Crystal record: TaNbIr2 (P4/mmm)

This crystal was modelled from TaNbRu2 (P4/mmm; itself made from TaRu by substitution) by replacing Ru by Ir.

The geometry is from PBEsol (VASP, 500 eV cutoff) under symmetry constraints. Values from the machine-learned potential MACE-MPA-0 follow a separate relaxation.

Computing times, on virtual CPUs of a shared server
Method | k-points | One run
PBEsol (VASP) | 11×11×5 | 46 s on 1 CPU
r2SCAN (VASP) | 11×11×5 | 5.7 min on 1 CPU
MACE-MPA-0 | n/a | under 1 s on 1 CPU
One run is the wall time to compute the 4-atom cell from scratch, at fixed geometry with those k-points, plus any analysis of its bands, orbitals and charges, which differs between methods.

The density of states is a broadened average over interpolated bands, and can be 20% or more from the value at the Fermi level itself. The Fermi velocity is from interpolated bands, which at times puts it 10 to 20% too low.

The crystal is tetragonal (P4/mmm). Its primitive cell in fractional coordinates:
a, b, c = 2.849, 2.849, 7.686 Å; α, β, γ = 90°, 90°, 90°
Nb 0.5 0.5 0.5
Ir 0 0 0.7512
Ir 0 0 0.2488
Ta 0.5 0.5 0

Property | PBEsol | MACE-MPA-0
Formation energy (eV/atom) | −0.574 | −0.559
Volume per atom (Å³) | 15.59 | 16.19
Bulk modulus (GPa) | n/a | 255
Density of states at E_F (states/eV per atom) | 0.76 | n/a
Mean Fermi velocity (10⁵ m/s) | 5.4 | n/a

It has no band gap in PBEsol, and the states at the Fermi level are mainly Ir d, Ta d and Nb d.

At 0 K, MACE-MPA-0 finds no imaginary vibration in a supercell of 64 atoms.